Relaxed structures: HfGe3Si2N8

One point defect at a time was put into HfGe3Si2N8: Hf-on-Si antisite; Hf-on-Ge antisite (6-fold site); Ge vacancy (4-fold site). The perfect cell has 28 atoms. Its lattice was held, and the atoms relaxed.

HfGe3Si2N8 (C2/m), relaxed in PBEsol (Quantum ESPRESSO):
{"group": "C2/m", "cell": {"a": 10.038, "b": 5.817, "c": 5.845, "beta": 124.88}, "sites": [["Ge", "2c", 0, 0, 0.5], ["Ge", "4i", 0.1177, 0.5, 0.8589], ["Hf", "2a", 0, 0, 0], ["N", "4i", 0.2442, 0, 0.718], ["N", "4i", 0.2455, 0.5, 0.7181], ["N", "8j", 0.0188, 0.2457, 0.2805], ["Si", "4f", 0.25, 0.25, 0.5]]}

A neutral Hf-on-Si antisite in HfGe3Si2N8 (C2/m), 28-atom cell, relaxed in r2SCAN (VASP):
28
Lattice="0 -5.8093 0 -1.6709 -2.9046 -4.7921 10.0337 0 -0.0029" pbc="T T T"
Ge 6.639 -5.825 -4.14
Ge 1.728 -2.926 -4.146
N 7.459 -7.327 -3.546
N 2.596 -7.235 -3.451
N 0.051 -5.688 -3.52
N 7.601 -4.348 -3.458
N -0.01 -2.998 -3.529
N 4.93 -5.801 -3.43
N 2.629 -4.38 -3.445
N 4.947 -2.914 -3.445
Ge 1.714 -5.768 -2.383
Si -0.835 -4.357 -2.396
Si 4.181 -4.357 -2.397
Ge 6.648 -2.946 -2.412
Hf -0.835 -1.452 -2.396
Si 4.181 -1.452 -2.397
N 3.433 -2.912 -1.365
N 3.416 -5.8 -1.35
N 8.373 -5.716 -1.266
N 0.762 -4.365 -1.337
N 5.734 -4.334 -1.35
N 8.312 -3.026 -1.275
N 5.767 -1.479 -1.344
N 0.904 -1.387 -1.249
Ge 1.723 -2.889 -0.655
Ge 6.634 -5.788 -0.649
Hf 5.017 -2.905 -0.001
Hf 0 0 0

A neutral Hf-on-Si antisite in HfGe3Si2N8 (C2/m), 28-atom cell, relaxed in PBEsol (Quantum ESPRESSO):
28
Lattice="0 -5.8169 0 -1.675 -2.9085 -4.7953 10.0384 0 0.0039" pbc="T T T"
Ge 6.639 -5.832 -4.137
Ge 1.728 -2.93 -4.149
N 7.458 -7.335 -3.543
N 0.049 -5.691 -3.522
N 7.604 -4.358 -3.452
N -0.01 -3.004 -3.532
N 2.595 -7.247 -3.449
N 4.93 -5.808 -3.426
N 2.63 -4.382 -3.444
N 4.945 -2.917 -3.442
Ge 1.712 -5.774 -2.384
Si -0.837 -4.363 -2.398
Si 4.182 -4.363 -2.396
Ge 6.651 -2.951 -2.407
Hf -0.837 -1.454 -2.398
Si 4.182 -1.454 -2.396
N 3.433 -2.918 -1.366
N 3.418 -5.808 -1.35
N 8.374 -5.721 -1.259
N 0.76 -4.368 -1.34
N 5.734 -4.344 -1.347
N 8.315 -3.034 -1.269
N 5.768 -1.478 -1.342
N 0.905 -1.391 -1.249
Ge 1.725 -2.894 -0.655
Ge 6.635 -5.795 -0.643
Hf 5.019 -2.908 0.002
Hf 0 0 0

A neutral Hf-on-Ge antisite (6-fold site) in HfGe3Si2N8 (C2/m), 28-atom cell, relaxed in r2SCAN (VASP):
{"group": "C2/m", "cell": {"a": 10.15, "b": 5.809, "c": 10.034, "beta": 109.21}, "sites": [["Ge", "2a", 0, 0, 0], ["Ge", "4i", 0.1797, 0.5, 0.0615], ["Ge", "4i", 0.1834, 0, 0.5677], ["Hf", "2d", 0, 0.5, 0.5], ["Hf", "4i", 0.2444, 0, 0.2447], ["N", "4i", 0.1086, 0.5, 0.8633], ["N", "4i", 0.1088, 0, 0.8677], ["N", "4i", 0.11, 0, 0.3654], ["N", "4i", 0.1144, 0.5, 0.3558], ["N", "8j", 0.1083, 0.2454, 0.1252], ["N", "8j", 0.1168, 0.2486, 0.6383], ["Si", "8j", 0.0015, 0.2502, 0.7537]]}

A neutral Hf-on-Ge antisite (6-fold site) in HfGe3Si2N8 (C2/m), 28-atom cell, relaxed in PBEsol (Quantum ESPRESSO):
{"group": "C2/m", "cell": {"a": 10.159, "b": 5.817, "c": 10.038, "beta": 109.28}, "sites": [["Ge", "2a", 0, 0, 0], ["Ge", "4i", 0.1799, 0.5, 0.0613], ["Ge", "4i", 0.1836, 0, 0.5679], ["Hf", "2d", 0, 0.5, 0.5], ["Hf", "4i", 0.2438, 0, 0.2445], ["N", "4i", 0.1084, 0.5, 0.8631], ["N", "4i", 0.1086, 0, 0.8675], ["N", "4i", 0.1101, 0, 0.3658], ["N", "4i", 0.1143, 0.5, 0.3554], ["N", "8j", 0.1081, 0.2462, 0.1251], ["N", "8j", 0.1167, 0.2482, 0.6386], ["Si", "8j", 0.0014, 0.2504, 0.7536]]}
